Relaxed structures: In2SeS

One point defect at a time was put into In2SeS: Se vacancy; S interstitial. The perfect cell has 32 atoms. Its lattice was held, and the atoms relaxed.

A neutral Se vacancy in In2SeS (P-6m2), 32-atom cell, relaxed in PBE+D3(BJ) (VASP):
{"group": "P3m1", "cell": {"a": 7.912, "c": 16.477}, "sites": [["In", "1a", 0, 0, 0.0848], ["In", "1a", 0, 0, 0.915], ["In", "1c", "2/3", "1/3", 0.4126], ["In", "1c", "2/3", "1/3", 0.5811], ["In", "3d", 0.0003, 0.5002, 0.9174], ["In", "3d", 0.0004, 0.5002, 0.0877], ["In", "3d", 0.1472, 0.2945, 0.4104], ["In", "3d", 0.1628, 0.3256, 0.5825], ["S", "1c", "2/3", "1/3", 0.1559], ["S", "1c", "2/3", "1/3", 0.8481], ["S", "3d", 0.1652, 0.3304, 0.1566], ["S", "3d", 0.1674, 0.3347, 0.8475], ["Se", "1a", 0, 0, 0.6693], ["Se", "3d", 0.0006, 0.5003, 0.6612], ["Se", "3d", 0.0048, 0.5024, 0.3363]]}

A neutral S interstitial in In2SeS (P-6m2), 32-atom cell, relaxed in PBE+D3(BJ) (VASP):
{"group": "Amm2", "cell": {"a": 16.477, "b": 7.912, "c": 13.704}, "sites": [["In", "4c", 0.0835, 0, 0.3358], ["In", "4c", 0.0843, 0, 0.8328], ["In", "4c", 0.3628, 0, 0.0006], ["In", "4c", 0.4153, 0, 0.5045], ["In", "8f", 0.0842, 0.2467, 0.5858], ["In", "8f", 0.4149, 0.2406, 0.7543], ["S", "2b", 0.5, 0, 0.9368], ["S", "4c", 0.3252, 0, 0.819], ["S", "4c", 0.3509, 0, 0.3358], ["S", "8f", 0.3351, 0.2336, 0.5913], ["Se", "4c", 0.1624, 0, 0.0017], ["Se", "4c", 0.1653, 0, 0.5011], ["Se", "8f", 0.1642, 0.2477, 0.2521]]}
